Cubic SrMgAlTaO6 from first principles

This crystal was derived from Sr2AlTaO6 (Fm-3m) by replacing 50% of the Sr by Mg in an ordered pattern.

The geometry is from PBE (VASP, 520 eV cutoff) under symmetry constraints. Single-point runs followed with G0W0@PBE (VASP) and r2SCAN (GPAW). Values from the machine-learned potential MACE-MPA-0 follow a separate relaxation.

A machine-learned potential finds that this structure, once disturbed, distorts and gains at least 120 meV per atom. The G0W0@PBE gap is rough, as its k-mesh is coarse.

{"space_group": "F-43m (No. 216)", "abc_angstrom": [7.752, 7.752, 7.752], "angles": [90, 90, 90], "sites": [["O", "24f", 0, 0, 0.2555], ["Al", "4b", 0, 0, 0.5], ["Mg", "4d", 0.25, 0.25, 0.75], ["Sr", "4c", 0.25, 0.25, 0.25], ["Ta", "4a", 0, 0, 0]]}

Ta has 6 O at 1.98 Å; Al has 6 O at 1.89 Å.

Band gap (eV): PBE gives 1.89, G0W0@PBE gives 3.17, r2SCAN gives 2.75
Formation energy (eV/atom): PBE gives −2.769, MACE-MPA-0 gives −2.929
Volume per atom (Å³): PBE gives 11.64, MACE-MPA-0 gives 11.66
Harmonic-mean electron mass (m_e): PBE gives 0.366, r2SCAN gives 0.401
Mean electronic permittivity: PBE gives 4.44

In PBE the gap is direct; the valence edge is mainly O p; the conduction edge is mainly Mg s and O s.

At 0 K, PBE finds it unstable, with imaginary vibration at the zone centre (down to 247i cm⁻¹).

Computing times, on virtual CPUs of a shared server
Method | k-points | One run
PBE (VASP) | 6×6×6 | not given
r2SCAN (GPAW) | 6×6×6 | 8.7 min on 2 CPUs
HSE06@PBE (GPAW) | 3×3×3 | 1.9 min on 2 CPUs
G0W0@PBE (VASP) | 3×3×3 | not given
MACE-MPA-0 | n/a | under 1 s on 1 CPU
One run is the wall time to compute the 10-atom cell from scratch, at fixed geometry with those k-points, plus any analysis of its bands, orbitals and charges, which differs between methods.